Relaxed structures: IrRhNiAl3

In IrRhNiAl3, one Al atom in 18 (next to 3 Ir, 2 Ni and 3 Rh) was replaced by Si, Zn or Hg. All runs used one cell of 36 atoms, in which the atoms and the lattice relaxed.

IrRhNiAl3 (P3m1), relaxed in r2SCAN:
{"group": "P3m1", "cell": {"a": 4.178, "c": 5.129}, "sites": [["Al", "1a", 0, 0, 0.4978], ["Al", "1b", "1/3", "2/3", 0.84], ["Al", "1c", "2/3", "1/3", 0.1628], ["Ir", "1c", "2/3", "1/3", 0.6714], ["Ni", "1a", 0, 0, 0.9959], ["Rh", "1b", "1/3", "2/3", 0.3321]]}

IrRhNiAl3 (P3m1), relaxed in HSE06:
{"group": "P3m1", "cell": {"a": 4.172, "c": 5.116}, "sites": [["Al", "1a", 0, 0, 0.5026], ["Al", "1b", "1/3", "2/3", 0.1601], ["Al", "1c", "2/3", "1/3", 0.8367], ["Ir", "1c", "2/3", "1/3", 0.3281], ["Ni", "1a", 0, 0, 0.0075], ["Rh", "1b", "1/3", "2/3", 0.6652]]}

Si substituting for Al (next to 3 Ir, 2 Ni and 3 Rh) in IrRhNiAl3 (P3m1), 1 in 18, relaxed in r2SCAN:
{"group": "P31m", "cell": {"a": 7.229, "c": 10.25}, "sites": [["Al", "1a", 0, 0, 0.2503], ["Al", "2b", "1/3", "2/3", 0.2517], ["Al", "2b", "1/3", "2/3", 0.7513], ["Al", "3c", 0, 0.3325, 0.0794], ["Al", "3c", 0, 0.3383, 0.5786], ["Al", "3c", 0, 0.6621, 0.9197], ["Al", "3c", 0, 0.6669, 0.4192], ["Ir", "3c", 0, 0.6669, 0.1643], ["Ir", "3c", 0, 0.6737, 0.6665], ["Ni", "1a", 0, 0, 0.5083], ["Ni", "1a", 0, 0, 0.9943], ["Ni", "2b", "1/3", "2/3", 0.0023], ["Ni", "2b", "1/3", "2/3", 0.503], ["Rh", "3c", 0, 0.3273, 0.8317], ["Rh", "3c", 0, 0.3322, 0.3338], ["Si", "1a", 0, 0, 0.7509]]}

Si substituting for Al (next to 3 Ir, 2 Ni and 3 Rh) in IrRhNiAl3 (P3m1), 1 in 18, relaxed in PBEsol:
{"group": "P31m", "cell": {"a": 7.22, "c": 10.238}, "sites": [["Al", "1a", 0, 0, 0.2505], ["Al", "2b", "1/3", "2/3", 0.2518], ["Al", "2b", "1/3", "2/3", 0.7515], ["Al", "3c", 0, 0.3324, 0.0791], ["Al", "3c", 0, 0.3384, 0.5783], ["Al", "3c", 0, 0.6618, 0.9199], ["Al", "3c", 0, 0.6671, 0.4194], ["Ir", "3c", 0, 0.6669, 0.1646], ["Ir", "3c", 0, 0.6737, 0.6669], ["Ni", "1a", 0, 0, 0.5086], ["Ni", "1a", 0, 0, 0.9941], ["Ni", "2b", "1/3", "2/3", 0.0025], ["Ni", "2b", "1/3", "2/3", 0.5029], ["Rh", "3c", 0, 0.327, 0.8313], ["Rh", "3c", 0, 0.3323, 0.3333], ["Si", "1a", 0, 0, 0.7511]]}

Si substituting for Al (next to 3 Ir, 2 Ni and 3 Rh) in IrRhNiAl3 (P3m1), 1 in 18, relaxed in HSE06:
{"group": "P31m", "cell": {"a": 7.218, "c": 10.226}, "sites": [["Al", "1a", 0, 0, 0.2499], ["Al", "2b", "1/3", "2/3", 0.2522], ["Al", "2b", "1/3", "2/3", 0.7515], ["Al", "3c", 0, 0.3326, 0.0794], ["Al", "3c", 0, 0.3385, 0.5784], ["Al", "3c", 0, 0.6623, 0.9194], ["Al", "3c", 0, 0.6663, 0.4188], ["Ir", "3c", 0, 0.6666, 0.164], ["Ir", "3c", 0, 0.6738, 0.6662], ["Ni", "1a", 0, 0, 0.5101], ["Ni", "1a", 0, 0, 0.9972], ["Ni", "2b", "1/3", "2/3", 0.0044], ["Ni", "2b", "1/3", "2/3", 0.5055], ["Rh", "3c", 0, 0.3272, 0.8297], ["Rh", "3c", 0, 0.3314, 0.3321], ["Si", "1a", 0, 0, 0.7514]]}

Zn substituting for Al (next to 3 Ir, 2 Ni and 3 Rh) in IrRhNiAl3 (P3m1), 1 in 18, relaxed in r2SCAN:
{"group": "P31m", "cell": {"a": 7.237, "c": 10.251}, "sites": [["Al", "1a", 0, 0, 0.2515], ["Al", "2b", "1/3", "2/3", 0.2508], ["Al", "2b", "1/3", "2/3", 0.7506], ["Al", "3c", 0, 0.3332, 0.581], ["Al", "3c", 0, 0.3337, 0.0801], ["Al", "3c", 0, 0.6666, 0.4185], ["Al", "3c", 0, 0.6675, 0.9177], ["Ir", "3c", 0, 0.6642, 0.6629], ["Ir", "3c", 0, 0.6667, 0.1641], ["Ni", "1a", 0, 0, 0.0047], ["Ni", "1a", 0, 0, 0.5012], ["Ni", "2b", "1/3", "2/3", 0.0022], ["Ni", "2b", "1/3", "2/3", 0.5009], ["Rh", "3c", 0, 0.3333, 0.334], ["Rh", "3c", 0, 0.3364, 0.8352], ["Zn", "1a", 0, 0, 0.7534]]}

Zn substituting for Al (next to 3 Ir, 2 Ni and 3 Rh) in IrRhNiAl3 (P3m1), 1 in 18, relaxed in PBEsol:
{"group": "P31m", "cell": {"a": 7.228, "c": 10.235}, "sites": [["Al", "1a", 0, 0, 0.2518], ["Al", "2b", "1/3", "2/3", 0.251], ["Al", "2b", "1/3", "2/3", 0.7507], ["Al", "3c", 0, 0.3331, 0.5807], ["Al", "3c", 0, 0.3338, 0.0797], ["Al", "3c", 0, 0.6665, 0.4187], ["Al", "3c", 0, 0.6679, 0.9178], ["Ir", "3c", 0, 0.6645, 0.6633], ["Ir", "3c", 0, 0.6668, 0.1644], ["Ni", "1a", 0, 0, 0.0048], ["Ni", "1a", 0, 0, 0.5016], ["Ni", "2b", "1/3", "2/3", 0.0022], ["Ni", "2b", "1/3", "2/3", 0.501], ["Rh", "3c", 0, 0.3333, 0.3336], ["Rh", "3c", 0, 0.3364, 0.8346], ["Zn", "1a", 0, 0, 0.7536]]}

Zn substituting for Al (next to 3 Ir, 2 Ni and 3 Rh) in IrRhNiAl3 (P3m1), 1 in 18, relaxed in HSE06:
{"group": "P31m", "cell": {"a": 7.228, "c": 10.229}, "sites": [["Al", "1a", 0, 0, 0.2516], ["Al", "2b", "1/3", "2/3", 0.251], ["Al", "2b", "1/3", "2/3", 0.7504], ["Al", "3c", 0, 0.3328, 0.5813], ["Al", "3c", 0, 0.3335, 0.0803], ["Al", "3c", 0, 0.6665, 0.4181], ["Al", "3c", 0, 0.6685, 0.9173], ["Ir", "3c", 0, 0.6638, 0.6624], ["Ir", "3c", 0, 0.6663, 0.1639], ["Ni", "1a", 0, 0, 0.0071], ["Ni", "1a", 0, 0, 0.5016], ["Ni", "2b", "1/3", "2/3", 0.0037], ["Ni", "2b", "1/3", "2/3", 0.5021], ["Rh", "3c", 0, 0.3331, 0.3327], ["Rh", "3c", 0, 0.3381, 0.8344], ["Zn", "1a", 0, 0, 0.7541]]}

Hg substituting for Al (next to 3 Ir, 2 Ni and 3 Rh) in IrRhNiAl3 (P3m1), 1 in 18, relaxed in r2SCAN:
{"group": "P31m", "cell": {"a": 7.283, "c": 10.306}, "sites": [["Al", "1a", 0, 0, 0.2532], ["Al", "2b", "1/3", "2/3", 0.2503], ["Al", "2b", "1/3", "2/3", 0.7487], ["Al", "3c", 0, 0.3325, 0.5791], ["Al", "3c", 0, 0.3339, 0.0813], ["Al", "3c", 0, 0.6664, 0.4165], ["Al", "3c", 0, 0.6701, 0.9199], ["Hg", "1a", 0, 0, 0.7607], ["Ir", "3c", 0, 0.6576, 0.6579], ["Ir", "3c", 0, 0.6658, 0.1649], ["Ni", "1a", 0, 0, 0.0167], ["Ni", "1a", 0, 0, 0.4957], ["Ni", "2b", "1/3", "2/3", 0.0035], ["Ni", "2b", "1/3", "2/3", 0.498], ["Rh", "3c", 0, 0.3338, 0.3333], ["Rh", "3c", 0, 0.3501, 0.838]]}

Hg substituting for Al (next to 3 Ir, 2 Ni and 3 Rh) in IrRhNiAl3 (P3m1), 1 in 18, relaxed in PBEsol:
{"group": "P31m", "cell": {"a": 7.273, "c": 10.286}, "sites": [["Al", "1a", 0, 0, 0.2538], ["Al", "2b", "1/3", "2/3", 0.2503], ["Al", "2b", "1/3", "2/3", 0.7489], ["Al", "3c", 0, 0.332, 0.5791], ["Al", "3c", 0, 0.3343, 0.0809], ["Al", "3c", 0, 0.6663, 0.4166], ["Al", "3c", 0, 0.6711, 0.9197], ["Hg", "1a", 0, 0, 0.761], ["Ir", "3c", 0, 0.6579, 0.6584], ["Ir", "3c", 0, 0.666, 0.1651], ["Ni", "1a", 0, 0, 0.0172], ["Ni", "1a", 0, 0, 0.4965], ["Ni", "2b", "1/3", "2/3", 0.0032], ["Ni", "2b", "1/3", "2/3", 0.4983], ["Rh", "3c", 0, 0.3339, 0.333], ["Rh", "3c", 0, 0.3503, 0.8373]]}

Hg substituting for Al (next to 3 Ir, 2 Ni and 3 Rh) in IrRhNiAl3 (P3m1), 1 in 18, relaxed in HSE06:
{"group": "P31m", "cell": {"a": 7.27, "c": 10.285}, "sites": [["Al", "1a", 0, 0, 0.2531], ["Al", "2b", "1/3", "2/3", 0.2505], ["Al", "2b", "1/3", "2/3", 0.7473], ["Al", "3c", 0, 0.3322, 0.0809], ["Al", "3c", 0, 0.3337, 0.5798], ["Al", "3c", 0, 0.6659, 0.4159], ["Al", "3c", 0, 0.6728, 0.92], ["Hg", "1a", 0, 0, 0.7659], ["Ir", "3c", 0, 0.6609, 0.6565], ["Ir", "3c", 0, 0.6636, 0.165], ["Ni", "1a", 0, 0, 0.0219], ["Ni", "1a", 0, 0, 0.4971], ["Ni", "2b", "1/3", "2/3", 0.0048], ["Ni", "2b", "1/3", "2/3", 0.4989], ["Rh", "3c", 0, 0.3327, 0.3323], ["Rh", "3c", 0, 0.3552, 0.8359]]}
